Crystal record: BaSrCdBr6 (Imm2)

This crystal was built from Ba2CaF6 (Immm) by replacing 50% of the Ba by Sr in an ordered pattern, then replacing Ca by Cd, then replacing F by Br.

Structure relaxed by r2SCAN in our DFT code. Relaxed separately: the hybrid HSE06 (our DFT code) and PBEsol (our DFT code).

Computing times, on virtual CPUs of a shared AMD EPYC server
Method | k-points | One run
r2SCAN (our DFT code) | 5×5×5 | 93 s on 1 CPU
PBEsol (our DFT code) | 5×5×5 | 66 s on 1 CPU
r2SCAN+SOC (our DFT code) | 5×5×5 | 91 s on 2 CPUs
RS-DDH+SOC (our DFT code) | 3×3×3 | 3 min on 4 CPUs
HSE06 (our DFT code) | 3×3×3 | 73 s on 1 CPU
One run is the wall time to compute the 9-atom cell from scratch, at fixed geometry with those k-points, plus any analysis of its bands, orbitals and charges, which differs between methods. One run of RS-DDH+SOC (our DFT code) leaves out the run for its permittivity. Semilocal runs correct the energies, forces and stresses of HSE06 (our DFT code) for a coarse k-mesh, and a single run's time leaves them out.

A machine-learned potential finds that this structure, once disturbed, distorts and gains at least 84 meV per atom. The formation energy's elemental references include the Br2 molecule. The HSE06 k-mesh is coarse, which can put its gap about 0.05 eV off.

The crystal is orthorhombic (Imm2). Its primitive cell in extended XYZ format, in Å:
9
Lattice="-5.6153 0 0 0 7.4064 0 2.8076 -3.7032 -7.2693" pbc="T T T"
Br -2.808 5.714 -0.069
Br -2.808 1.692 -0.069
Br -2.808 -1.922 -5.011
Br 0 5.53 -2.19
Br -2.808 1.922 -5.011
Br 0 1.877 -2.19
Cd 0 0 -0.024
Sr -2.808 3.703 -2.367
Ba 0 0 -4.877

Property | r2SCAN | HSE06 | PBEsol
Band gap (eV) | 2.49 | 3.14 | 1.93
Formation energy (eV/atom) | −2.000 | −1.858 | −1.779
Volume per atom (Å³) | 33.59 | 34.00 | 32.05
Harmonic-mean electron mass (m_e) | 0.563 | 0.501 | 0.448
Harmonic-mean hole mass (m_e) | 1.13 | 1.53 | n/a

In r2SCAN the gap is indirect; the valence edge is mainly Br p. BLYP in the program Quantum ESPRESSO disagrees on the volume per atom, giving 37.77 Å³. The hybrid RS-DDH+SOC in our DFT code disagrees on the band gap, giving 3.99 eV.

At 0 K, r2SCAN finds it unstable, with imaginary vibration at the zone centre (down to 59i cm⁻¹).